Monoclinic HfSi2O6 from first principles

This crystal was modelled from TiSi2O6 (C2/c) by replacing Ti by Hf.

Structure relaxed by PBE in the program VASP. Also run on that structure: the hybrid HSE06 (VASP). Relaxed separately: the machine-learned potential MACE-MPA-0.

Computing times, on virtual CPUs of a shared server
Method | k-points | One run
PBE (VASP) | 3×3×4 | 3.6 min on 1 CPU
HSE06 (VASP) | 2×2×2 | 3.7 min on 8 CPUs
MACE-MPA-0 | n/a | under 1 s on 1 CPU
One run is the wall time to compute the 18-atom cell from scratch, at fixed geometry with those k-points, plus any analysis of its bands, orbitals and charges, which differs between methods.

The HSE06 k-mesh misses a band edge, which was reached by a step of 0.09 eV along the PBE bands.

The crystal is monoclinic, C2/c (No. 15), with a = 9.956 Å, b = 9.191 Å, c = 5.429 Å, β = 109.3°. Its sites are O 8f (0.121, 0.064, 0.638), 8f (0.143, 0.254, 0.217), 8f (0.355, 0.003, 0.039); Si 8f (0.202, 0.420, 0.246); Hf 4e (0, 0.115, 1/4). Hf has 6 O at 1.97 to 2.24 Å; Si has 4 O at 1.62 to 1.67 Å.

Property | Method and value
Band gap (eV) | PBE gives 5.55, HSE06 gives 7.32
Formation energy (eV/atom) | PBE gives −3.040, MACE-MPA-0 gives −3.203
Volume per atom (Å³) | PBE gives 13.02, MACE-MPA-0 gives 12.96
Bulk modulus (GPa) | MACE-MPA-0 gives 95

In PBE the gap is direct; the valence edge is mainly O p.

At 0 K, MACE-MPA-0 finds no imaginary vibration in a supercell of 36 atoms.